Trigonal In4SeS from first principles

This crystal was modelled from Bi4SeS (P-3m1; itself made from Bi2Se by substitution) by replacing Bi by In.

We optimised the atoms and lattice with plane-wave r2SCAN+rVV10 in our DFT code, keeping the symmetry. We then ran the hybrid HSE06 (our DFT code) on the result. For comparison we relaxed it with rVV10 (our DFT code) and optPBE-vdW (VASP).

Computing times, on virtual CPUs of a shared Intel Xeon server
Method | k-points | One run
r2SCAN+rVV10 (our DFT code) | 10×10×2 | 2.5 min on 2 CPUs
rVV10 (our DFT code) | 10×10×2 | 3 min on 1 CPU
optPBE-vdW (VASP) | 10×10×2 | not given
HSE06 (our DFT code) | 10×10×2 | 3.9 min on 12 CPUs
One run is the wall time to compute the 12-atom cell from scratch, at fixed geometry with those k-points, plus any analysis of its bands, orbitals and charges, which differs between methods.

The formation energy's elemental references include the S8 molecule. HSE06 tends to make a metal's bands too wide and its moments too large, so a GGA is often nearer to measurement. optPBE-vdW is a nonlocal van der Waals functional whose exchange was fitted to molecular dimers. The density of states is a broadened average over interpolated bands, and can be 20% or more from the value at the Fermi level itself.

The crystal is trigonal, P-3m1 (No. 164), with a = 3.946 Å, c = 22.740 Å. Its sites are S 2d (2/3, 1/3, 0.2028); Se 2c (0, 0, 0.3838); In 2d (2/3, 1/3, 0.4526), 2d (1/3, 2/3, 0.2901), 2d (1/3, 2/3, 0.0450), 2c (0, 0, 0.1385).

Method | Formation energy (eV/atom) | Volume per atom (Å³) | Density of states within 0.4 eV of E_F (states/eV per atom)
r2SCAN+rVV10 | −0.413 | 25.56 | 0.26
HSE06 | n/a | n/a | 0.22
rVV10 | −0.361 | 27.72 | 0.31
optPBE-vdW | −0.367 | 27.92 | 0.29

It has no band gap in r2SCAN+rVV10, and the states at the Fermi level are mainly In p and In s. It has none in HSE06 either.